Relaxed structures: WSn2

In WSn2, every W atom was replaced by Fe, Nb or Ta. Each began in the structure of WSn2, and the atoms and the lattice relaxed within its symmetry.

WSn2 (Fddd), relaxed in r2SCAN:
{"group": "Fddd", "origin": 2, "cell": {"a": 5.528, "b": 9.577, "c": 18.936}, "sites": [["Sn", "16f", 0.125, 0.2909, 0.625], ["Sn", "16g", 0.125, 0.125, 0.0488], ["W", "16g", 0.125, 0.125, 0.4984]]}

WSn2 (Fddd), relaxed in PBEsol:
{"group": "Fddd", "origin": 2, "cell": {"a": 5.49, "b": 9.515, "c": 18.834}, "sites": [["Sn", "16f", 0.125, 0.2919, 0.125], ["Sn", "16g", 0.125, 0.125, 0.5485], ["W", "16g", 0.125, 0.125, 0.2514]]}

WSn2 (Fddd), relaxed in r2SCAN+rVV10:
{"group": "Fddd", "origin": 2, "cell": {"a": 5.505, "b": 9.545, "c": 18.88}, "sites": [["Sn", "16f", 0.125, 0.2912, 0.625], ["Sn", "16g", 0.125, 0.125, 0.0488], ["W", "16g", 0.125, 0.125, 0.4984]]}

WSn2 (Fddd), relaxed in HSE06:
{"group": "Fddd", "origin": 2, "cell": {"a": 5.504, "b": 9.529, "c": 18.889}, "sites": [["Sn", "16f", 0.125, 0.2909, 0.125], ["Sn", "16g", 0.125, 0.125, 0.5491], ["W", "16g", 0.125, 0.125, 0.2516]]}

FeSn2 (Fddd), spin-polarized, relaxed in PBEsol:
{"group": "Fddd", "origin": 2, "cell": {"a": 5.302, "b": 9.256, "c": 17.936}, "sites": [["Fe", "16g", 0.125, 0.125, 0.4986], ["Sn", "16f", 0.125, 0.2898, 0.625], ["Sn", "16g", 0.125, 0.125, 0.0429]]}

FeSn2 (Fddd), spin-polarized, relaxed in r2SCAN+rVV10:
{"group": "Fddd", "origin": 2, "cell": {"a": 5.38, "b": 9.253, "c": 18.686}, "sites": [["Fe", "16g", 0.125, 0.125, 0.4991], ["Sn", "16f", 0.125, 0.291, 0.625], ["Sn", "16g", 0.125, 0.125, 0.0445]]}

FeSn2 (Fddd), spin-polarized, relaxed in HSE06:
{"group": "Fddd", "origin": 2, "cell": {"a": 5.507, "b": 9.347, "c": 18.928}, "sites": [["Fe", "16g", 0.125, 0.125, 0.4988], ["Sn", "16f", 0.125, 0.2918, 0.625], ["Sn", "16g", 0.125, 0.125, 0.044]]}

TaSn2 (Fddd), relaxed in r2SCAN:
{"group": "Fddd", "origin": 2, "cell": {"a": 5.68, "b": 9.809, "c": 19.259}, "sites": [["Sn", "16f", 0.125, 0.293, 0.625], ["Sn", "16g", 0.125, 0.125, 0.0436], ["Ta", "16g", 0.125, 0.125, 0.4975]]}

TaSn2 (Fddd), relaxed in PBEsol:
{"group": "Fddd", "origin": 2, "cell": {"a": 5.629, "b": 9.745, "c": 19.128}, "sites": [["Sn", "16f", 0.125, 0.294, 0.625], ["Sn", "16g", 0.125, 0.125, 0.0438], ["Ta", "16g", 0.125, 0.125, 0.4979]]}

TaSn2 (Fddd), relaxed in HSE06:
{"group": "Fddd", "origin": 2, "cell": {"a": 5.66, "b": 9.775, "c": 19.24}, "sites": [["Sn", "16f", 0.125, 0.2935, 0.625], ["Sn", "16g", 0.125, 0.125, 0.0435], ["Ta", "16g", 0.125, 0.125, 0.4975]]}

NbSn2 (Fddd), held on the lattice of WSn2, relaxed in r2SCAN:
{"group": "Fddd", "origin": 2, "cell": {"a": 5.528, "b": 9.577, "c": 18.937}, "sites": [["Nb", "16g", 0.125, 0.125, 0.252], ["Sn", "16f", 0.125, 0.2944, 0.125], ["Sn", "16g", 0.125, 0.125, 0.5441]]}

NbSn2 (Fddd), held on the lattice of WSn2, relaxed in PBEsol:
{"group": "Fddd", "origin": 2, "cell": {"a": 5.49, "b": 9.515, "c": 18.834}, "sites": [["Nb", "16g", 0.125, 0.125, 0.4983], ["Sn", "16f", 0.125, 0.2949, 0.625], ["Sn", "16g", 0.125, 0.125, 0.0442]]}

NbSn2 (Fddd), held on the lattice of WSn2, relaxed in HSE06:
{"group": "Fddd", "origin": 2, "cell": {"a": 5.504, "b": 9.53, "c": 18.889}, "sites": [["Nb", "16g", 0.125, 0.125, 0.498], ["Sn", "16f", 0.125, 0.2943, 0.625], ["Sn", "16g", 0.125, 0.125, 0.0437]]}
